Relaxed structures: Mg3HfCo8

One point defect at a time was put into Mg3HfCo8: Co vacancy (site 1 of 4); Mg-on-Co antisite (site 4 of 4). The perfect cell has 36 atoms. Its lattice was held, and the atoms relaxed.

A neutral Co vacancy (site 1 of 4) in Mg3HfCo8 (P3m1), 36-atom cell, spin-polarized, relaxed in PBEsol:
{"group": "P31m", "cell": {"a": 8.234, "c": 7.788}, "sites": [["Co", "1a", 0, 0, 0.9296], ["Co", "2b", "1/3", "2/3", 0.4318], ["Co", "2b", "1/3", "2/3", 0.93], ["Co", "3c", 0, 0.1672, 0.1751], ["Co", "3c", 0, 0.8333, 0.6803], ["Co", "6d", 0.1633, 0.6688, 0.6797], ["Co", "6d", 0.1637, 0.495, 0.1789], ["Hf", "3c", 0, 0.3334, 0.8612], ["Mg", "3c", 0, 0.3329, 0.4854], ["Mg", "3c", 0, 0.6657, 0], ["Mg", "3c", 0, 0.6662, 0.3666]]}

A neutral Mg-on-Co antisite (site 4 of 4) in Mg3HfCo8 (P3m1), 36-atom cell, spin-polarized, relaxed in PBEsol:
36
Lattice="0 0 -7.7875 7.1307 4.1169 0 7.1307 -4.1169 0" pbc="T T T"
Mg 0.014 0.008 -7.768
Mg 4.76 -0.003 -7.783
Mg 9.508 -0.016 -7.768
Co 5.964 -2.05 -6.408
Co 8.288 -2.04 -6.408
Co 2.379 -0.02 -6.4
Co 7.134 -0.023 -6.408
Co 11.891 -0.033 -6.4
Co 3.583 2.066 -6.4
Co 5.93 2.073 -6.391
Co 8.351 2.07 -6.4
Co 10.678 2.062 -6.391
Mg 4.785 -0.018 -4.997
Mg 7.127 -4.113 -4.928
Mg 9.503 0.001 -4.928
Co 9.39 -2.677 -4.466
Co 4.741 -2.731 -4.429
Co 7.113 1.377 -4.429
Mg 7.113 -1.362 -4.019
Mg 11.906 -1.312 -4.028
Mg 9.466 2.696 -4.028
Mg 3.604 0.664 -2.567
Co 5.985 -3.455 -2.477
Co 8.262 -3.443 -2.489
Co 4.837 -1.406 -2.49
Co 9.49 -1.317 -2.489
Co 6.013 0.631 -2.49
Co 8.361 0.661 -2.477
Co 10.678 0.674 -2.486
Co 7.132 2.766 -2.486
Hf 7.132 -1.373 -1.076
Hf 11.92 -1.305 -1.046
Hf 9.467 2.681 -1.046
Co 9.466 -2.721 -0.536
Co 7.123 1.379 -0.538
Co 11.875 1.376 -0.538
